Trigonal Al4BAs3P2 from first principles

Al4BAs3P2 was derived from Al4BAs3Sb2 (R3m; itself made from AlAs by substitution) by replacing Sb by P.

Structure relaxed by r2SCAN in our DFT code. Also run on that structure: the hybrid HSE06 (our DFT code). Relaxed separately: PBEsol (our DFT code) and the machine-learned potential PET-OMat-S.

Computing times, on virtual CPUs of a shared Intel Xeon server
Method | k-points | One run
r2SCAN (our DFT code) | 10×10×10 | 3.3 min on 4 CPUs
r2SCAN (VASP) | 10×10×10 | not given
PBEsol (our DFT code) | 10×10×10 | 3.9 min on 2 CPUs
HSE12 (our DFT code) | 5×5×5 | 4 min on 2 CPUs
HSE06 (our DFT code) | 10×10×10 | 3.5 min on 16 CPUs
PET-OMat-S | n/a | 1 s on 1 CPU
One run is the wall time to compute the 10-atom cell from scratch, at fixed geometry with those k-points, plus any analysis of its bands, orbitals and charges, which differs between methods.

The formation energy's elemental references include orthorhombic P.

The crystal is trigonal (R3m). Its primitive cell in fractional coordinates:
a, b, c = 3.839, 3.839, 15.967 Å; α, β, γ = 96.91°, 96.91°, 60°
B 0.6022 0.6022 0.8065
Al 0.9985 0.9985 0.9954
Al 0.2031 0.2031 0.6092
Al 0.799 0.799 0.3971
Al 0.3987 0.3987 0.1962
As 0.6459 0.6459 0.9378
As 0.255 0.255 0.7651
As 0.8506 0.8506 0.5517
P 0.4486 0.4486 0.3459
P 0.0483 0.0483 0.145

B has 4 As at 2.08 to 2.31 Å.

At 0 K, PET-OMat-S finds no imaginary vibration in a supercell of 40 atoms.

Property | r2SCAN | HSE06 | PBEsol | PET-OMat-S
Band gap (eV) | 0.84 | 1.29 | 0.55 | n/a
Formation energy (eV/atom) | −0.447 | n/a | −0.289 | −0.329
Volume per atom (Å³) | 20.19 | n/a | 20.06 | 20.59
Bulk modulus (GPa) | n/a | n/a | n/a | 79
Harmonic-mean electron mass (m_e) | 0.143 | 0.159 | 0.135 | n/a
Harmonic-mean hole mass (m_e) | 0.27 | 0.29 | 0.24 | n/a

In r2SCAN the gap is direct; the valence edge is mainly As p; the conduction edge is mainly B s and As s.